Computed properties of Pt4NiAl2Ru3 (Amm2)

Pt4NiAl2Ru3 was modelled from Pt4NiAl5 (Cmmm; itself made from PtAl by substitution) by replacing 60% of the Al by Co in an ordered pattern, then replacing Co by Ru.

How was it computed?
PBEsol: plane-wave DFT (our DFT code), gave the structure
HSE06: hybrid DFT (our DFT code), at the PBEsol geometry
MACE-MPA-0: machine-learned potential, relaxed for itself

Computing times, on virtual CPUs of a shared AMD EPYC server
Method | k-points | One run
PBEsol (our DFT code) | 8×8×8 | 2.1 min on 1 CPU
r2SCAN (VASP) | 8×8×8 | not given
r2SCAN-L (VASP) | 8×8×8 | not given
HISS (our DFT code) | 8×8×8 | 2.5 min on 12 CPUs
HSE06 (our DFT code) | 8×8×8 | 3.4 min on 12 CPUs
MACE-MPA-0 | n/a | under 1 s on 1 CPU
One run is the wall time to compute the 10-atom cell from scratch, at fixed geometry with those k-points, plus any analysis of its bands, orbitals and charges, which differs between methods.

The properties listed below are for a state with no moment on Ni. HSE06 tends to make a metal's bands too wide and its moments too large, so a GGA is often nearer to measurement. The density of states is a broadened average over interpolated bands, and can be 20% or more from the value at the Fermi level itself.

Where are the atoms?
data_Pt4NiAl2Ru3
_symmetry_space_group_name_H-M 'Amm2'
_symmetry_Int_Tables_number 38
_cell_length_a 3.882
_cell_length_b 3.81
_cell_length_c 18.563
_cell_angle_alpha 90
_cell_angle_beta 90
_cell_angle_gamma 90
loop_
_atom_site_label
_atom_site_fract_x
_atom_site_fract_y
_atom_site_fract_z
Al1 0 0 0.3046
Ru1 0 0 0.9059
Al2 0 0 0.4979
Ru2 0 0 0.0987
Ru3 0 0 0.6941
Ni1 0.5 0 0.9997
Pt1 0.5 0 0.4048
Pt2 0.5 0 0.593
Pt3 0.5 0 0.1999
Pt4 0.5 0 0.8014

What does the calculation predict?
Property | Method and value
Formation energy (eV/atom) | PBEsol gives −0.336, MACE-MPA-0 gives −0.342
Volume per atom (Å³) | PBEsol gives 13.73, MACE-MPA-0 gives 14.20
Bulk modulus (GPa) | PBEsol gives 257, MACE-MPA-0 gives 230
Density of states at E_F (states/eV per atom) | PBEsol gives 1.04, HSE06 gives 0.66

It has no band gap in PBEsol, and the states at the Fermi level are mainly Ru d and Pt d. It has none in HISS or HSE06 either.

What is known of its stability?
At 0 K, PBEsol finds no imaginary vibration at the zone centre.